Relaxed structures: TaSiAs

In TaSiAs, one Ta atom in 8 was replaced by Mn, Nb or Hf. All runs used one cell of 24 atoms, in which the atoms and the lattice relaxed.

Mn substituting for Ta in TaSiAs (P4/nmm), 1 in 8, spin-polarized, relaxed in r2SCAN (VASP):
{"group": "I4mm", "cell": {"a": 7.001, "c": 15.695}, "sites": [["As", "2a", 0, 0, 0.3075], ["As", "2a", 0, 0, 0.8047], ["As", "4b", 0, 0.5, 0.3067], ["As", "8c", 0.2478, 0.2478, 0.1926], ["Mn", "2a", 0, 0, 0.1195], ["Si", "8d", 0, 0.2491, 0.0009], ["Si", "8d", 0, 0.2501, 0.5009], ["Ta", "2a", 0, 0, 0.628], ["Ta", "4b", 0, 0.5, 0.1287], ["Ta", "8c", 0.2499, 0.2499, 0.373]]}

Mn substituting for Ta in TaSiAs (P4/nmm), 1 in 8, spin-polarized, relaxed in PBEsol (GPAW):
{"group": "I4mm", "cell": {"a": 6.949, "c": 15.596}, "sites": [["As", "2a", 0, 0, 0.3063], ["As", "2a", 0, 0, 0.8035], ["As", "4b", 0, 0.5, 0.306], ["As", "8c", 0.2449, 0.2449, 0.1927], ["Mn", "2a", 0, 0, 0.1175], ["Si", "8d", 0, 0.2482, 0.0019], ["Si", "8d", 0, 0.2504, 0.501], ["Ta", "2a", 0, 0, 0.6281], ["Ta", "4b", 0, 0.5, 0.1291], ["Ta", "8c", 0.2499, 0.2499, 0.873]]}

Nb substituting for Ta in TaSiAs (P4/nmm), 1 in 8, relaxed in r2SCAN (VASP):
{"group": "I4mm", "cell": {"a": 7.008, "c": 15.755}, "sites": [["As", "2a", 0, 0, 0.3063], ["As", "2a", 0, 0, 0.806], ["As", "4b", 0, 0.5, 0.3061], ["As", "8c", 0.2496, 0.2496, 0.6939], ["Nb", "2a", 0, 0, 0.1273], ["Si", "8d", 0, 0.25, 0.9999], ["Si", "8d", 0, 0.25, 0.5], ["Ta", "2a", 0, 0, 0.6273], ["Ta", "4b", 0, 0.5, 0.1272], ["Ta", "8c", 0.2499, 0.2499, 0.8728]]}

Nb substituting for Ta in TaSiAs (P4/nmm), 1 in 8, relaxed in PBEsol (GPAW):
{"group": "I4mm", "cell": {"a": 6.962, "c": 15.715}, "sites": [["As", "2a", 0, 0, 0.3053], ["As", "2a", 0, 0, 0.8051], ["As", "4b", 0, 0.5, 0.3052], ["As", "8c", 0.2499, 0.2499, 0.6947], ["Nb", "2a", 0, 0, 0.1273], ["Si", "8d", 0, 0.2499, 0], ["Si", "8d", 0, 0.25, 0.5], ["Ta", "2a", 0, 0, 0.6274], ["Ta", "4b", 0, 0.5, 0.1274], ["Ta", "8c", 0.2499, 0.2499, 0.8726]]}

Hf substituting for Ta in TaSiAs (P4/nmm), 1 in 8, relaxed in r2SCAN (VASP):
{"group": "I4mm", "cell": {"a": 7.022, "c": 15.844}, "sites": [["As", "2a", 0, 0, 0.308], ["As", "2a", 0, 0, 0.8067], ["As", "4b", 0, 0.5, 0.306], ["As", "8c", 0.2472, 0.2472, 0.6939], ["Hf", "2a", 0, 0, 0.1296], ["Si", "8d", 0, 0.2503, 0.999], ["Si", "8d", 0, 0.2504, 0.4999], ["Ta", "2a", 0, 0, 0.6278], ["Ta", "4b", 0, 0.5, 0.1271], ["Ta", "8c", 0.2497, 0.2497, 0.3726]]}

Hf substituting for Ta in TaSiAs (P4/nmm), 1 in 8, relaxed in PBEsol (GPAW):
{"group": "I4mm", "cell": {"a": 6.98, "c": 15.793}, "sites": [["As", "2a", 0, 0, 0.307], ["As", "2a", 0, 0, 0.8058], ["As", "4b", 0, 0.5, 0.3052], ["As", "8c", 0.2472, 0.2472, 0.6949], ["Hf", "2a", 0, 0, 0.1296], ["Si", "8d", 0, 0.2503, 0.999], ["Si", "8d", 0, 0.2503, 0.4999], ["Ta", "2a", 0, 0, 0.6279], ["Ta", "4b", 0, 0.5, 0.1273], ["Ta", "8c", 0.2497, 0.2497, 0.3724]]}
